Relaxed structures: LaAuSb2

Films of LaAuSb2 with (100) faces were cut to different thicknesses. Each has the bulk's composition, and bare surfaces. The in-plane lattice was held at the bulk's, and all atoms relaxed.

LaAuSb2 (P4/nmm), relaxed in LDA (VASP):
{"group": "P4/nmm", "origin": 2, "cell": {"a": 4.394, "c": 10.278}, "sites": [["Au", "2a", 0.25, 0.75, 0], ["La", "2c", 0.25, 0.25, 0.2518], ["Sb", "2b", 0.25, 0.75, 0.5], ["Sb", "2c", 0.25, 0.25, 0.8275]]}

The (100) surface of LaAuSb2 (P4/nmm), 4.4 Å film, relaxed in LDA (VASP):
8
Lattice="4.3945 0 0 0 10.2776 0 0 0 15.1971" pbc="T T F"
Sb 0 9.209 6.11
Au 2.197 0.394 6.352
Sb 2.197 5.037 6.654
La 0 2.393 7.167
La 2.197 7.884 8.03
Sb 0 5.241 8.543
Au 0 9.884 8.845
Sb 2.197 1.069 9.087

The (100) surface of LaAuSb2 (P4/nmm), 6.6 Å film, relaxed in LDA (VASP):
12
Lattice="4.3945 0 0 0 10.2776 0 0 0 17.3941" pbc="T T F"
Sb 0 8.932 6.127
La 0 2.446 6.563
Sb 2.197 4.955 6.565
Au 2.197 0.021 6.88
Sb 2.197 2.141 8.697
Sb 0 5.016 8.697
La 2.197 7.532 8.697
Au 0 9.944 8.697
Au 2.197 0.021 10.514
La 0 2.446 10.831
Sb 2.197 4.955 10.829
Sb 0 8.932 11.268

The (100) surface of LaAuSb2 (P4/nmm), 8.8 Å film, relaxed in LDA (VASP):
16
Lattice="4.3945 0 0 0 10.2776 0 0 0 19.5912" pbc="T T F"
Sb 0 9.142 6.127
Sb 2.197 5.023 6.634
La 0 2.427 6.71
Au 2.197 0.153 6.886
La 2.197 7.69 8.459
Sb 0 5.061 8.592
Au 0 10.193 8.816
Sb 2.197 2.052 8.894
Sb 0 8.225 10.697
Au 2.197 0.085 10.776
Sb 2.197 5.217 11
La 0 2.587 11.133
Au 0 10.125 12.705
La 2.197 7.85 12.881
Sb 0 5.255 12.958
Sb 2.197 1.136 13.464
